Crystal record: Ta3P4 (Immm)

This crystal was derived from Ta3B4 (Immm) by replacing B by P.

The geometry is from r2SCAN (VASP, 520 eV cutoff) under symmetry constraints. Values from PBEsol (Quantum ESPRESSO), the machine-learned potential PET-OMat-S and MS-PBEl (VASP) follow a separate relaxation.

Computing times, on virtual CPUs of a shared Intel Xeon server
Method | k-points | One run
r2SCAN (VASP) | 9×9×9 | not given
PBEsol (Quantum ESPRESSO) | 9×9×9 | 2.5 min on 6 CPUs
rSCAN (VASP) | 9×9×9 | not given
MS-PBEl (VASP) | 9×9×9 | not given
PET-OMat-S | n/a | under 1 s on 1 CPU
One run is the wall time to compute the 7-atom cell from scratch, at fixed geometry with those k-points, plus any analysis of its bands, orbitals and charges, which differs between methods.

An atom moved by 1.5 Å as the cell relaxed, so its bonds may not be those that it was built with. The cell's proportions changed by 40% as it relaxed. The formation energy's elemental references include orthorhombic P. MS-PBEl is a meta-GGA “made simple”, meant for molecules on metals. The density of states is a broadened average over interpolated bands, and can be 20% or more from the value at the Fermi level itself.

Property | r2SCAN | PBEsol | PET-OMat-S | MS-PBEl
Formation energy (eV/atom) | −0.680 | −0.750 | −0.657 | −0.602
Volume per atom (Å³) | 15.49 | 15.09 | 15.57 | 15.32
Bulk modulus (GPa) | n/a | n/a | 173 | n/a
Density of states at E_F (states/eV per atom) | 0.39 | 0.45 | n/a | 0.41

It has no band gap in r2SCAN, and the states at the Fermi level are mainly Ta d.

At 0 K, PET-OMat-S finds no imaginary vibration in a supercell of 28 atoms.

The crystal is orthorhombic (Immm). Its primitive cell in fractional coordinates:
a, b, c = 3.293, 3.319, 10.194 Å; α, β, γ = 99.37°, 99.29°, 90°
P 0.5648 0.5648 0.1296
P 0.4352 0.4352 0.8704
P 0.2102 0.7102 0.4204
P 0.7898 0.2898 0.5796
Ta 0 0 0
Ta 0.3411 0.8411 0.6821
Ta 0.6589 0.1589 0.3179